Tetragonal Tl3GaS4 from first principles

Tl3GaS4 was derived from TlSe (I4/mcm) by replacing Se by S, then replacing 25% of the Tl by Ga in an ordered pattern.

Method
The geometry is from r2SCAN (VASP, 450 eV cutoff) under symmetry constraints. Single-point runs followed with TASK (GPAW). Values from PBEsol (VASP) and the machine-learned potential MACE-MPA-0 follow a separate relaxation.

Computing times, on virtual CPUs of a shared Intel Xeon server
Method | k-points | One run
r2SCAN (VASP) | 5×5×5 | not given
r2SCAN (GPAW) | 5×5×5 | 2.2 min on 6 CPUs
PBEsol (VASP) | 5×5×5 | not given
TASK (GPAW) | 5×5×5 | 2.2 min on 4 CPUs
MACE-MPA-0 | n/a | under 1 s on 1 CPU
One run is the wall time to compute the 8-atom cell from scratch, at fixed geometry with those k-points, plus any analysis of its bands, orbitals and charges, which differs between methods.

A machine-learned potential finds that this structure, once disturbed, distorts and gains at least 24 meV per atom. Spin-orbit coupling is left out of the properties listed below, though the crystal holds Tl. The formation energy's elemental references include the S8 molecule.

Structure
The crystal is tetragonal (I422). Its primitive cell in POSCAR format:
Tl3GaS4
1.0
-3.8614 3.8614 3.415
3.8614 -3.8614 3.415
3.8614 3.8614 -3.415
S Ga Tl
4 1 3
Direct
0.1761 0.6761 0.8521
0.3239 0.1761 0.5
0.6761 0.8239 0.5
0.8239 0.3239 0.1479
0.75 0.75 0
0.25 0.25 0
0.75 0.25 0.5
0.25 0.75 0.5

Properties
Property | Method and value
Band gap (eV) | r2SCAN gives 0.60, PBEsol gives 0.00, TASK gives 0.92
Formation energy (eV/atom) | r2SCAN gives −0.204, PBEsol gives −0.133, MACE-MPA-0 gives −0.128
Volume per atom (Å³) | r2SCAN gives 25.46, PBEsol gives 23.94, MACE-MPA-0 gives 26.00
Harmonic-mean electron mass (m_e) | r2SCAN gives 0.301
Harmonic-mean hole mass (m_e) | r2SCAN gives 0.51

In r2SCAN the gap is indirect; the valence edge is mainly S p; the conduction edge is mainly Tl s and S p.

Stability
At 0 K, PBEsol finds it unstable, with imaginary vibration at the zone centre (down to 55i cm⁻¹).